Relaxed structures: RuCo2NiSi8

Biaxial strain was applied to RuCo2NiSi8 in the (10-10) plane. Positive strain is tensile. The atoms and the rest of the lattice relaxed, so that the only stress is the imposed one.

RuCo2NiSi8 (R3m), -2% biaxial strain in the (10-10) plane, relaxed in PBE (VASP):
{"group": "Cm", "cell": {"a": 6.751, "b": 3.732, "c": 12.797, "beta": 99.26}, "sites": [["Co", "2a", 0.2502, 0, 0.749], ["Co", "2a", 0.497, 0.5, 0.9903], ["Ni", "2a", 0.0031, 0.5, 0.5098], ["Ru", "2a", 0.2503, 0.5, 0.252], ["Si", "2a", 0.0506, 0, 0.1678], ["Si", "2a", 0.0628, 0.5, 0.6953], ["Si", "2a", 0.1871, 0.5, 0.0528], ["Si", "2a", 0.1936, 0, 0.5706], ["Si", "2a", 0.3073, 0, 0.9317], ["Si", "2a", 0.3119, 0.5, 0.445], ["Si", "2a", 0.4395, 0.5, 0.81], ["Si", "2a", 0.4466, 0, 0.3257]]}

RuCo2NiSi8 (R3m), -1% biaxial strain in the (10-10) plane, relaxed in PBE (VASP):
{"group": "Cm", "cell": {"a": 6.67, "b": 3.77, "c": 12.937, "beta": 99.49}, "sites": [["Co", "2a", 0.2499, 0, 0.7489], ["Co", "2a", 0.4966, 0.5, 0.9901], ["Ni", "2a", 0.0034, 0.5, 0.5101], ["Ru", "2a", 0.2506, 0.5, 0.2523], ["Si", "2a", 0.0529, 0, 0.1663], ["Si", "2a", 0.0638, 0.5, 0.6949], ["Si", "2a", 0.1857, 0.5, 0.0532], ["Si", "2a", 0.1923, 0, 0.5715], ["Si", "2a", 0.3085, 0, 0.9306], ["Si", "2a", 0.3135, 0.5, 0.4447], ["Si", "2a", 0.4382, 0.5, 0.8105], ["Si", "2a", 0.4446, 0, 0.327]]}

RuCo2NiSi8 (R3m), +1% biaxial strain in the (10-10) plane, relaxed in PBE (VASP):
{"group": "Cm", "cell": {"a": 6.528, "b": 3.846, "c": 13.214, "beta": 99.9}, "sites": [["Co", "2a", 0.0032, 0, 0.01], ["Co", "2a", 0.2507, 0.5, 0.2512], ["Ni", "2a", 0.4968, 0, 0.49], ["Ru", "2a", 0.2489, 0, 0.7471], ["Si", "2a", 0.0591, 0.5, 0.6712], ["Si", "2a", 0.0641, 0, 0.1883], ["Si", "2a", 0.1841, 0, 0.5562], ["Si", "2a", 0.1889, 0.5, 0.0713], ["Si", "2a", 0.3105, 0.5, 0.4267], ["Si", "2a", 0.3165, 0, 0.946], ["Si", "2a", 0.4343, 0, 0.3061], ["Si", "2a", 0.4429, 0.5, 0.8359]]}

RuCo2NiSi8 (R3m), +2% biaxial strain in the (10-10) plane, relaxed in PBE (VASP):
{"group": "Cm", "cell": {"a": 6.465, "b": 3.884, "c": 13.353, "beta": 100.12}, "sites": [["Co", "2a", 0.003, 0, 0.0098], ["Co", "2a", 0.251, 0.5, 0.2511], ["Ni", "2a", 0.4971, 0, 0.4902], ["Ru", "2a", 0.2486, 0, 0.747], ["Si", "2a", 0.0608, 0.5, 0.6706], ["Si", "2a", 0.0651, 0, 0.1875], ["Si", "2a", 0.1832, 0, 0.5568], ["Si", "2a", 0.1878, 0.5, 0.0721], ["Si", "2a", 0.3118, 0.5, 0.4259], ["Si", "2a", 0.3174, 0, 0.9455], ["Si", "2a", 0.4335, 0, 0.3068], ["Si", "2a", 0.4407, 0.5, 0.8365]]}

RuCo2NiSi8 (R3m), +2% biaxial strain in the (10-10) plane, other dimensions held, relaxed in PBE (VASP):
{"group": "Cm", "cell": {"a": 6.596, "b": 3.884, "c": 13.329, "beta": 99.49}, "sites": [["Co", "2a", 0.2495, 0, 0.7489], ["Co", "2a", 0.4972, 0.5, 0.9902], ["Ni", "2a", 0.0027, 0.5, 0.5098], ["Ru", "2a", 0.2512, 0.5, 0.2532], ["Si", "2a", 0.0572, 0, 0.1641], ["Si", "2a", 0.0663, 0.5, 0.6941], ["Si", "2a", 0.1836, 0.5, 0.0542], ["Si", "2a", 0.1889, 0, 0.5733], ["Si", "2a", 0.3118, 0, 0.9287], ["Si", "2a", 0.3157, 0.5, 0.4435], ["Si", "2a", 0.4358, 0.5, 0.8119], ["Si", "2a", 0.4401, 0, 0.3282]]}
